Relaxed structures: ZrNb2CN2

In ZrNb2CN2, every Nb atom was replaced by V, Mo or Hf. Each began in the structure of ZrNb2CN2, and the atoms and the lattice relaxed within its symmetry.

ZrNb2CN2 (Imm2), relaxed in PBEsol (our DFT code):
{"group": "Imm2", "cell": {"a": 3.156, "b": 4.433, "c": 9.567}, "sites": [["C", "2a", 0, 0, 0.9984], ["N", "2a", 0, 0, 0.3333], ["N", "2a", 0, 0, 0.6669], ["Nb", "2b", 0, 0.5, 0.3427], ["Nb", "2b", 0, 0.5, 0.9944], ["Zr", "2b", 0, 0.5, 0.6643]]}

ZrNb2CN2 (Imm2), relaxed in SOGGA (VASP):
{"group": "Imm2", "cell": {"a": 3.148, "b": 4.424, "c": 9.534}, "sites": [["C", "2a", 0, 0, 0.998], ["N", "2a", 0, 0, 0.3337], ["N", "2a", 0, 0, 0.6669], ["Nb", "2b", 0, 0.5, 0.3422], ["Nb", "2b", 0, 0.5, 0.9947], ["Zr", "2b", 0, 0.5, 0.6645]]}

ZrNb2CN2 (Imm2), relaxed in r2SCAN+rVV10 (our DFT code):
{"group": "Imm2", "cell": {"a": 3.173, "b": 4.447, "c": 9.656}, "sites": [["C", "2a", 0, 0, 0.9989], ["N", "2a", 0, 0, 0.3318], ["N", "2a", 0, 0, 0.6678], ["Nb", "2b", 0, 0.5, 0.3449], ["Nb", "2b", 0, 0.5, 0.9933], ["Zr", "2b", 0, 0.5, 0.6633]]}

ZrV2CN2 (Imm2), relaxed in PBEsol (our DFT code):
{"group": "Imm2", "cell": {"a": 3.017, "b": 4.254, "c": 9.206}, "sites": [["C", "2a", 0, 0, 0.9883], ["N", "2a", 0, 0, 0.344], ["N", "2a", 0, 0, 0.6654], ["V", "2b", 0, 0.5, 0.3447], ["V", "2b", 0, 0.5, 0.9907], ["Zr", "2b", 0, 0.5, 0.6669]]}

ZrV2CN2 (Imm2), relaxed in SOGGA (VASP):
{"group": "Imm2", "cell": {"a": 3.01, "b": 4.25, "c": 9.18}, "sites": [["C", "2a", 0, 0, 0.9882], ["N", "2a", 0, 0, 0.3443], ["N", "2a", 0, 0, 0.6653], ["V", "2b", 0, 0.5, 0.344], ["V", "2b", 0, 0.5, 0.9912], ["Zr", "2b", 0, 0.5, 0.667]]}

ZrV2CN2 (Imm2), relaxed in r2SCAN+rVV10 (our DFT code):
{"group": "Imm2", "cell": {"a": 3.036, "b": 4.267, "c": 9.275}, "sites": [["C", "2a", 0, 0, 0.9888], ["N", "2a", 0, 0, 0.3429], ["N", "2a", 0, 0, 0.6659], ["V", "2b", 0, 0.5, 0.3466], ["V", "2b", 0, 0.5, 0.9897], ["Zr", "2b", 0, 0.5, 0.6662]]}

ZrMo2CN2 (Imm2), unstable to distortion according to a learned potential, relaxed in PBEsol (our DFT code):
{"group": "Imm2", "cell": {"a": 3.086, "b": 4.323, "c": 9.738}, "sites": [["C", "2a", 0, 0, 0.0008], ["Mo", "2b", 0, 0.5, 0.36], ["Mo", "2b", 0, 0.5, 0.9893], ["N", "2a", 0, 0, 0.3302], ["N", "2a", 0, 0, 0.6522], ["Zr", "2b", 0, 0.5, 0.6675]]}

ZrMo2CN2 (Imm2), unstable to distortion according to a learned potential, relaxed in SOGGA (VASP):
{"group": "Imm2", "cell": {"a": 3.077, "b": 4.32, "c": 9.693}, "sites": [["C", "2a", 0, 0, 0.0004], ["Mo", "2b", 0, 0.5, 0.3587], ["Mo", "2b", 0, 0.5, 0.9893], ["N", "2a", 0, 0, 0.3307], ["N", "2a", 0, 0, 0.6534], ["Zr", "2b", 0, 0.5, 0.6674]]}

ZrMo2CN2 (Imm2), unstable to distortion according to a learned potential, relaxed in r2SCAN+rVV10 (our DFT code):
{"group": "Imm2", "cell": {"a": 3.105, "b": 4.333, "c": 9.816}, "sites": [["C", "2a", 0, 0, 0.0011], ["Mo", "2b", 0, 0.5, 0.3616], ["Mo", "2b", 0, 0.5, 0.9891], ["N", "2a", 0, 0, 0.3284], ["N", "2a", 0, 0, 0.6535], ["Zr", "2b", 0, 0.5, 0.6662]]}

ZrHf2CN2 (Imm2), relaxed in SOGGA (VASP):
{"group": "Imm2", "cell": {"a": 3.214, "b": 4.539, "c": 9.645}, "sites": [["C", "2a", 0, 0, 0.997], ["Hf", "2b", 0, 0.5, 0.3351], ["Hf", "2b", 0, 0.5, 0.9999], ["N", "2a", 0, 0, 0.3379], ["N", "2a", 0, 0, 0.6653], ["Zr", "2b", 0, 0.5, 0.6648]]}

ZrHf2CN2 (Imm2), relaxed in r2SCAN+rVV10 (our DFT code):
{"group": "Imm2", "cell": {"a": 3.236, "b": 4.571, "c": 9.726}, "sites": [["C", "2a", 0, 0, 0.9968], ["Hf", "2b", 0, 0.5, 0.3363], ["Hf", "2b", 0, 0.5, 0.9999], ["N", "2a", 0, 0, 0.3378], ["N", "2a", 0, 0, 0.6654], ["Zr", "2b", 0, 0.5, 0.6638]]}

ZrV2CN2 (Imm2), held on the lattice of ZrNb2CN2, relaxed in r2SCAN (our DFT code):
{"group": "Imm2", "cell": {"a": 3.179, "b": 4.452, "c": 9.682}, "sites": [["C", "2a", 0, 0, 0.9896], ["N", "2a", 0, 0, 0.342], ["N", "2a", 0, 0, 0.6655], ["V", "2b", 0, 0.5, 0.3532], ["V", "2b", 0, 0.5, 0.9841], ["Zr", "2b", 0, 0.5, 0.6657]]}

ZrV2CN2 (Imm2), held on the lattice of ZrNb2CN2, relaxed in PBEsol (our DFT code):
{"group": "Imm2", "cell": {"a": 3.156, "b": 4.433, "c": 9.567}, "sites": [["C", "2a", 0, 0, 0.9891], ["N", "2a", 0, 0, 0.3431], ["N", "2a", 0, 0, 0.6651], ["V", "2b", 0, 0.5, 0.3507], ["V", "2b", 0, 0.5, 0.9856], ["Zr", "2b", 0, 0.5, 0.6665]]}

ZrV2CN2 (Imm2), held on the lattice of ZrNb2CN2, relaxed in SOGGA (VASP):
{"group": "Imm2", "cell": {"a": 3.148, "b": 4.424, "c": 9.533}, "sites": [["C", "2a", 0, 0, 0.989], ["N", "2a", 0, 0, 0.3431], ["N", "2a", 0, 0, 0.665], ["V", "2b", 0, 0.5, 0.3499], ["V", "2b", 0, 0.5, 0.9864], ["Zr", "2b", 0, 0.5, 0.6665]]}

ZrV2CN2 (Imm2), held on the lattice of ZrNb2CN2, relaxed in r2SCAN+rVV10 (our DFT code):
{"group": "Imm2", "cell": {"a": 3.173, "b": 4.447, "c": 9.656}, "sites": [["C", "2a", 0, 0, 0.9895], ["N", "2a", 0, 0, 0.342], ["N", "2a", 0, 0, 0.6654], ["V", "2b", 0, 0.5, 0.3525], ["V", "2b", 0, 0.5, 0.9847], ["Zr", "2b", 0, 0.5, 0.6658]]}
